Relaxed structures: HgO

One point defect at a time was put into strained HgO: O vacancy; O interstitial. The perfect cell has 24 atoms. Its lattice was held, and the atoms relaxed.

A neutral O vacancy in HgO (P3221), under -0.75% of biaxial strain in the (0001) plane, 24-atom cell, relaxed in PBE+D3(BJ) (VASP):
23
Lattice="7.2431 0 0 -3.6215 6.2727 0 0 0 8.863" pbc="T T T"
Hg 0.49 0.849 0
Hg 2.196 3.804 0
Hg 4.101 0.77 0.059
O 5.335 0.018 1.532
O 1.703 0.099 1.504
O -0.213 3.178 1.465
O 3.33 3.089 1.574
Hg 5.746 2.41 2.889
Hg -3.17 5.555 2.924
Hg 0.457 5.493 2.974
Hg 2.074 2.402 3.235
O 4.541 1.692 4.405
O 2.831 4.904 4.432
O -0.805 4.779 4.458
Hg 1.043 2.997 5.628
Hg 6.396 0.032 5.939
Hg 4.529 3.142 5.889
Hg -0.786 6.181 5.974
O 1.01 4.428 7.289
O -2.652 4.629 7.331
O 2.859 1.404 7.398
O -0.765 1.524 7.359
Hg -1.384 3.936 8.804

A neutral O interstitial in HgO (P3221), under -0.75% of biaxial strain in the (0001) plane, 24-atom cell, relaxed in PBE+D3(BJ) (VASP):
25
Lattice="7.2431 0 0 -3.6215 6.2727 0 0 0 8.863" pbc="T T T"
Hg 0.415 0.781 0.017
Hg 2.324 4.088 0.018
Hg 4.051 0.846 0.054
O -0.076 3.18 1.44
O 3.643 3.293 1.378
O -1.953 6.226 1.447
O 5.272 0.058 1.553
Hg 2.469 2.299 2.749
Hg -1.387 2.442 2.872
Hg 0.451 5.514 3.042
Hg 4.044 5.463 2.958
O 1.473 1.244 4.218
O 4.538 1.754 4.345
O 2.736 4.796 4.449
O -0.802 4.837 4.552
O 0.288 1.928 4.681
Hg 4.497 3.177 5.855
Hg 2.658 6.263 5.94
Hg 2.755 0.049 6.025
Hg 0.704 3.318 6.151
O -2.641 4.624 7.344
O 6.315 1.451 7.451
O 2.738 1.554 7.457
O 0.978 4.833 7.52
Hg -1.347 3.962 8.843
